Relaxed structures: Ge2HgS2Te

Hydrostatic pressure was applied to Ge2HgS2Te. The atoms and the lattice relaxed at each pressure.

Ge2HgS2Te (P-3m1), unstable to distortion according to a learned potential, relaxed in r2SCAN+rVV10 (VASP):
{"group": "P-3m1", "cell": {"a": 3.996, "c": 9.581}, "sites": [["Ge", "2d", "1/3", "2/3", 0.3117], ["Hg", "1a", 0, 0, 0], ["S", "2d", "1/3", "2/3", 0.8351], ["Te", "1b", 0, 0, 0.5]]}

Ge2HgS2Te (P-3m1), unstable to distortion according to a learned potential, relaxed in TM (VASP):
{"group": "P-3m1", "cell": {"a": 3.971, "c": 9.478}, "sites": [["Ge", "2d", "1/3", "2/3", 0.3145], ["Hg", "1a", 0, 0, 0], ["S", "2d", "1/3", "2/3", 0.8327], ["Te", "1b", 0, 0, 0.5]]}

Ge2HgS2Te (P-3m1), unstable to distortion according to a learned potential, relaxed in AM05 (SIESTA):
{"group": "P-3m1", "cell": {"a": 3.987, "c": 9.532}, "sites": [["Ge", "2d", "1/3", "2/3", 0.3096], ["Hg", "1a", 0, 0, 0], ["S", "2d", "1/3", "2/3", 0.8407], ["Te", "1b", 0, 0, 0.5]]}

Ge2HgS2Te (P-3m1), at 1.5 GPa, relaxed in r2SCAN (VASP):
{"group": "P-3m1", "cell": {"a": 3.979, "c": 9.553}, "sites": [["Ge", "2d", "1/3", "2/3", 0.3121], ["Hg", "1a", 0, 0, 0], ["S", "2d", "1/3", "2/3", 0.834], ["Te", "1b", 0, 0, 0.5]]}

Ge2HgS2Te (P-3m1), at 1.5 GPa, relaxed in PBEsol (GPAW):
{"group": "P-3m1", "cell": {"a": 3.934, "c": 9.437}, "sites": [["Ge", "2d", "1/3", "2/3", 0.3111], ["Hg", "1a", 0, 0, 0], ["S", "2d", "1/3", "2/3", 0.8344], ["Te", "1b", 0, 0, 0.5]]}

Ge2HgS2Te (P-3m1), at 1.5 GPa, relaxed in TM (VASP):
{"group": "P-3m1", "cell": {"a": 3.938, "c": 9.435}, "sites": [["Ge", "2d", "1/3", "2/3", 0.3126], ["Hg", "1a", 0, 0, 0], ["S", "2d", "1/3", "2/3", 0.8329], ["Te", "1b", 0, 0, 0.5]]}

Ge2HgS2Te (P-3m1), at 1.5 GPa, relaxed in AM05 (SIESTA):
{"group": "P-3m1", "cell": {"a": 3.957, "c": 9.474}, "sites": [["Ge", "2d", "1/3", "2/3", 0.3098], ["Hg", "1a", 0, 0, 0], ["S", "2d", "1/3", "2/3", 0.8401], ["Te", "1b", 0, 0, 0.5]]}

Ge2HgS2Te (P-3m1), at 3 GPa, relaxed in r2SCAN (VASP):
{"group": "P-3m1", "cell": {"a": 3.954, "c": 9.483}, "sites": [["Ge", "2d", "1/3", "2/3", 0.312], ["Hg", "1a", 0, 0, 0], ["S", "2d", "1/3", "2/3", 0.8339], ["Te", "1b", 0, 0, 0.5]]}

Ge2HgS2Te (P-3m1), at 3 GPa, relaxed in PBEsol (GPAW):
{"group": "P-3m1", "cell": {"a": 3.911, "c": 9.367}, "sites": [["Ge", "2d", "1/3", "2/3", 0.3111], ["Hg", "1a", 0, 0, 0], ["S", "2d", "1/3", "2/3", 0.8342], ["Te", "1b", 0, 0, 0.5]]}

Ge2HgS2Te (P-3m1), at 3 GPa, relaxed in AM05 (SIESTA):
{"group": "P-3m1", "cell": {"a": 3.936, "c": 9.388}, "sites": [["Ge", "2d", "1/3", "2/3", 0.3099], ["Hg", "1a", 0, 0, 0], ["S", "2d", "1/3", "2/3", 0.8397], ["Te", "1b", 0, 0, 0.5]]}

Ge2HgS2Te (P-3m1), at 4.5 GPa, relaxed in r2SCAN (VASP):
{"group": "P-3m1", "cell": {"a": 3.931, "c": 9.415}, "sites": [["Ge", "2d", "1/3", "2/3", 0.312], ["Hg", "1a", 0, 0, 0], ["S", "2d", "1/3", "2/3", 0.8335], ["Te", "1b", 0, 0, 0.5]]}

Ge2HgS2Te (P-3m1), at 4.5 GPa, relaxed in PBEsol (GPAW):
{"group": "P-3m1", "cell": {"a": 3.89, "c": 9.301}, "sites": [["Ge", "2d", "1/3", "2/3", 0.311], ["Hg", "1a", 0, 0, 0], ["S", "2d", "1/3", "2/3", 0.834], ["Te", "1b", 0, 0, 0.5]]}

Ge2HgS2Te (P-3m1), at 4.5 GPa, relaxed in r2SCAN+rVV10 (VASP):
{"group": "P-3m1", "cell": {"a": 3.924, "c": 9.371}, "sites": [["Ge", "2d", "1/3", "2/3", 0.3116], ["Hg", "1a", 0, 0, 0], ["S", "2d", "1/3", "2/3", 0.8343], ["Te", "1b", 0, 0, 0.5]]}

Ge2HgS2Te (P-3m1), at 4.5 GPa, relaxed in TM (VASP):
{"group": "P-3m1", "cell": {"a": 3.894, "c": 9.314}, "sites": [["Ge", "2d", "1/3", "2/3", 0.3126], ["Hg", "1a", 0, 0, 0], ["S", "2d", "1/3", "2/3", 0.8323], ["Te", "1b", 0, 0, 0.5]]}

Ge2HgS2Te (P-3m1), at 4.5 GPa, relaxed in AM05 (SIESTA):
{"group": "P-3m1", "cell": {"a": 3.916, "c": 9.332}, "sites": [["Ge", "2d", "1/3", "2/3", 0.3098], ["Hg", "1a", 0, 0, 0], ["S", "2d", "1/3", "2/3", 0.8393], ["Te", "1b", 0, 0, 0.5]]}
